Relaxed structures: CuCd

Biaxial strain was applied to CuCd in the (001) plane. Positive strain is tensile. The atoms and the rest of the lattice relaxed, so that the only stress is the imposed one.

CuCd (Pm-3m), unstable to distortion according to a learned potential, relaxed in optB88-vdW (VASP):
{"group": "Pm-3m", "cell": {"a": 3.197}, "sites": [["Cd", "1a", 0, 0, 0], ["Cu", "1b", 0.5, 0.5, 0.5]]}

CuCd (Pm-3m), unstable to distortion according to a learned potential, relaxed in LAK (VASP):
{"group": "Pm-3m", "cell": {"a": 3.243}, "sites": [["Cd", "1a", 0, 0, 0], ["Cu", "1b", 0.5, 0.5, 0.5]]}

CuCd (Pm-3m), +0.5% biaxial strain in the (001) plane, relaxed in r2SCAN (our DFT code):
{"group": "P4/mmm", "cell": {"a": 3.17, "c": 3.136}, "sites": [["Cd", "1a", 0, 0, 0], ["Cu", "1d", 0.5, 0.5, 0.5]]}

CuCd (Pm-3m), +0.5% biaxial strain in the (001) plane, relaxed in PBEsol (our DFT code):
{"group": "P4/mmm", "cell": {"a": 3.146, "c": 3.11}, "sites": [["Cd", "1a", 0, 0, 0], ["Cu", "1d", 0.5, 0.5, 0.5]]}

CuCd (Pm-3m), +0.5% biaxial strain in the (001) plane, relaxed in optB88-vdW (VASP):
{"group": "P4/mmm", "cell": {"a": 3.213, "c": 3.176}, "sites": [["Cd", "1a", 0, 0, 0], ["Cu", "1d", 0.5, 0.5, 0.5]]}

CuCd (Pm-3m), +0.5% biaxial strain in the (001) plane, relaxed in LAK (VASP):
{"group": "P4/mmm", "cell": {"a": 3.26, "c": 3.229}, "sites": [["Cd", "1a", 0, 0, 0], ["Cu", "1d", 0.5, 0.5, 0.5]]}

CuCd (Pm-3m), +1% biaxial strain in the (001) plane, relaxed in r2SCAN (our DFT code):
{"group": "P4/mmm", "cell": {"a": 3.185, "c": 3.105}, "sites": [["Cd", "1a", 0, 0, 0], ["Cu", "1d", 0.5, 0.5, 0.5]]}

CuCd (Pm-3m), +1% biaxial strain in the (001) plane, relaxed in PBEsol (our DFT code):
{"group": "P4/mmm", "cell": {"a": 3.162, "c": 3.082}, "sites": [["Cd", "1a", 0, 0, 0], ["Cu", "1d", 0.5, 0.5, 0.5]]}

CuCd (Pm-3m), +1% biaxial strain in the (001) plane, relaxed in optB88-vdW (VASP):
{"group": "P4/mmm", "cell": {"a": 3.229, "c": 3.15}, "sites": [["Cd", "1a", 0, 0, 0], ["Cu", "1d", 0.5, 0.5, 0.5]]}

CuCd (Pm-3m), +1% biaxial strain in the (001) plane, relaxed in LAK (VASP):
{"group": "P4/mmm", "cell": {"a": 3.276, "c": 3.207}, "sites": [["Cd", "1a", 0, 0, 0], ["Cu", "1d", 0.5, 0.5, 0.5]]}

CuCd (Pm-3m), +1.5% biaxial strain in the (001) plane, relaxed in r2SCAN (our DFT code):
{"group": "P4/mmm", "cell": {"a": 3.201, "c": 3.072}, "sites": [["Cd", "1a", 0, 0, 0], ["Cu", "1d", 0.5, 0.5, 0.5]]}

CuCd (Pm-3m), +1.5% biaxial strain in the (001) plane, relaxed in PBEsol (our DFT code):
{"group": "P4/mmm", "cell": {"a": 3.177, "c": 3.046}, "sites": [["Cd", "1a", 0, 0, 0], ["Cu", "1d", 0.5, 0.5, 0.5]]}

CuCd (Pm-3m), +1.5% biaxial strain in the (001) plane, relaxed in optB88-vdW (VASP):
{"group": "P4/mmm", "cell": {"a": 3.245, "c": 3.113}, "sites": [["Cd", "1a", 0, 0, 0], ["Cu", "1d", 0.5, 0.5, 0.5]]}

CuCd (Pm-3m), +1.5% biaxial strain in the (001) plane, relaxed in LAK (VASP):
{"group": "P4/mmm", "cell": {"a": 3.292, "c": 3.169}, "sites": [["Cd", "1a", 0, 0, 0], ["Cu", "1d", 0.5, 0.5, 0.5]]}

CuCd (Pm-3m), +1.5% biaxial strain in the (001) plane, other dimensions held, relaxed in r2SCAN (our DFT code):
{"group": "P4/mmm", "cell": {"a": 3.201, "c": 3.154}, "sites": [["Cd", "1a", 0, 0, 0], ["Cu", "1d", 0.5, 0.5, 0.5]]}

CuCd (Pm-3m), +1.5% biaxial strain in the (001) plane, other dimensions held, relaxed in PBEsol (our DFT code):
{"group": "P4/mmm", "cell": {"a": 3.177, "c": 3.13}, "sites": [["Cd", "1a", 0, 0, 0], ["Cu", "1d", 0.5, 0.5, 0.5]]}

CuCd (Pm-3m), +1.5% biaxial strain in the (001) plane, other dimensions held, relaxed in optB88-vdW (VASP):
{"group": "P4/mmm", "cell": {"a": 3.245, "c": 3.197}, "sites": [["Cd", "1a", 0, 0, 0], ["Cu", "1d", 0.5, 0.5, 0.5]]}

CuCd (Pm-3m), +1.5% biaxial strain in the (001) plane, other dimensions held, relaxed in LAK (VASP):
{"group": "P4/mmm", "cell": {"a": 3.292, "c": 3.243}, "sites": [["Cd", "1a", 0, 0, 0], ["Cu", "1d", 0.5, 0.5, 0.5]]}
